Relaxed structures: La2YLuO6

Hydrostatic pressure was applied to La2YLuO6. The atoms and the lattice relaxed at each pressure.

La2YLuO6 (P3m1), at 1.5 GPa, relaxed in PBE (VASP):
{"group": "P3m1", "cell": {"a": 3.785, "c": 11.856}, "sites": [["La", "1b", "1/3", "2/3", 0.6332], ["La", "1c", "2/3", "1/3", 0.367], ["Lu", "1c", "2/3", "1/3", 0.8822], ["O", "1a", 0, 0, 0.5031], ["O", "1a", 0, 0, 0.9969], ["O", "1b", "1/3", "2/3", 0.3072], ["O", "1b", "1/3", "2/3", 0.8421], ["O", "1c", "2/3", "1/3", 0.1602], ["O", "1c", "2/3", "1/3", 0.6971], ["Y", "1b", "1/3", "2/3", 0.1112]]}

La2YLuO6 (P3m1), at 3 GPa, relaxed in PBE (VASP):
{"group": "P3m1", "cell": {"a": 3.776, "c": 11.774}, "sites": [["La", "1b", "1/3", "2/3", 0.633], ["La", "1c", "2/3", "1/3", 0.3672], ["Lu", "1c", "2/3", "1/3", 0.8828], ["O", "1a", 0, 0, 0.503], ["O", "1a", 0, 0, 0.9968], ["O", "1b", "1/3", "2/3", 0.3071], ["O", "1b", "1/3", "2/3", 0.8426], ["O", "1c", "2/3", "1/3", 0.1597], ["O", "1c", "2/3", "1/3", 0.697], ["Y", "1b", "1/3", "2/3", 0.1107]]}

La2YLuO6 (P3m1), at 6 GPa, relaxed in PBE (VASP) (doubtful):
{"group": "P3m1", "cell": {"a": 3.762, "c": 11.617}, "sites": [["La", "1b", "1/3", "2/3", 0.6327], ["La", "1c", "2/3", "1/3", 0.3677], ["Lu", "1c", "2/3", "1/3", 0.884], ["O", "1a", 0, 0, 0.5029], ["O", "1a", 0, 0, 0.9966], ["O", "1b", "1/3", "2/3", 0.3071], ["O", "1b", "1/3", "2/3", 0.8436], ["O", "1c", "2/3", "1/3", 0.1588], ["O", "1c", "2/3", "1/3", 0.6969], ["Y", "1b", "1/3", "2/3", 0.1098]]}
